Relaxed structures: VMoO5

In VMoO5, one Mo atom in 4 was replaced by Nb, Ta or W. All runs used one cell of 28 atoms, in which the atoms and the lattice relaxed.

Nb substituting for Mo in VMoO5 (P4/n), 1 in 4, spin-polarized, relaxed in PBEsol:
{"group": "I-4", "cell": {"a": 9.314, "c": 8.914}, "sites": [["Mo", "2c", 0, 0.5, 0.25], ["Mo", "4e", 0, 0, 0.25], ["Nb", "2d", 0, 0.5, 0.75], ["O", "8g", 0.1078, 0.8898, 0.1332], ["O", "8g", 0.108, 0.11, 0.3668], ["O", "8g", 0.1099, 0.3899, 0.3645], ["O", "8g", 0.1138, 0.386, 0.8696], ["O", "8g", 0.2476, 0.2524, 0.5962], ["V", "8g", 0.2495, 0.2505, 0.9174]]}

Nb substituting for Mo in VMoO5 (P4/n), 1 in 4, spin-polarized, relaxed in HSE06 (doubtful):
{"group": "I-4", "cell": {"a": 9.363, "c": 9.399}, "sites": [["Mo", "2c", 0, 0.5, 0.25], ["Mo", "4e", 0, 0, 0.25], ["Nb", "2d", 0, 0.5, 0.75], ["O", "8g", 0.106, 0.8914, 0.1415], ["O", "8g", 0.1068, 0.1079, 0.3585], ["O", "8g", 0.1082, 0.3911, 0.3561], ["O", "8g", 0.1128, 0.3865, 0.8616], ["O", "8g", 0.2487, 0.2513, 0.5784], ["V", "8g", 0.2486, 0.2514, 0.9117]]}

Ta substituting for Mo in VMoO5 (P4/n), 1 in 4, spin-polarized, relaxed in PBEsol:
{"group": "I-42m", "cell": {"a": 9.313, "c": 8.928}, "sites": [["Mo", "2a", 0, 0, 0], ["Mo", "4c", 0, 0.5, 0], ["O", "8i", 0.11, 0.11, 0.8856], ["O", "8i", 0.1138, 0.1138, 0.38], ["O", "8i", 0.2469, 0.2469, 0.6541], ["O", "16j", 0.1078, 0.3897, 0.8834], ["Ta", "2b", 0, 0, 0.5], ["V", "8i", 0.2498, 0.2498, 0.3326]]}

Ta substituting for Mo in VMoO5 (P4/n), 1 in 4, spin-polarized, relaxed in r2SCAN (doubtful):
{"group": "I-42m", "cell": {"a": 9.39, "c": 8.805}, "sites": [["Mo", "2a", 0, 0, 0], ["Mo", "4c", 0, 0.5, 0], ["O", "8i", 0.1088, 0.1088, 0.8853], ["O", "8i", 0.1128, 0.1128, 0.3784], ["O", "8i", 0.2476, 0.2476, 0.6498], ["O", "16j", 0.1068, 0.3915, 0.8826], ["Ta", "2b", 0, 0, 0.5], ["V", "8i", 0.2487, 0.2487, 0.3306]]}

Ta substituting for Mo in VMoO5 (P4/n), 1 in 4, spin-polarized, relaxed in HSE06 (doubtful):
{"group": "I-42m", "cell": {"a": 9.366, "c": 9.398}, "sites": [["Mo", "2a", 0, 0, 0], ["Mo", "4c", 0, 0.5, 0], ["O", "8i", 0.1085, 0.1085, 0.8939], ["O", "8i", 0.1134, 0.1134, 0.3876], ["O", "8i", 0.248, 0.248, 0.6713], ["O", "16j", 0.1064, 0.3917, 0.8915], ["Ta", "2b", 0, 0, 0.5], ["V", "8i", 0.2488, 0.2488, 0.338]]}

W substituting for Mo in VMoO5 (P4/n), 1 in 4, spin-polarized, relaxed in PBEsol (doubtful):
{"group": "I-4", "cell": {"a": 9.322, "c": 8.873}, "sites": [["Mo", "2c", 0, 0.5, 0.25], ["Mo", "4e", 0, 0, 0.25], ["O", "8g", 0.1089, 0.1097, 0.3666], ["O", "8g", 0.109, 0.609, 0.1329], ["O", "8g", 0.109, 0.8904, 0.1333], ["O", "8g", 0.1094, 0.6094, 0.6326], ["O", "8g", 0.2486, 0.2514, 0.5981], ["V", "8g", 0.249, 0.749, 0.0818], ["W", "2d", 0, 0.5, 0.75]]}
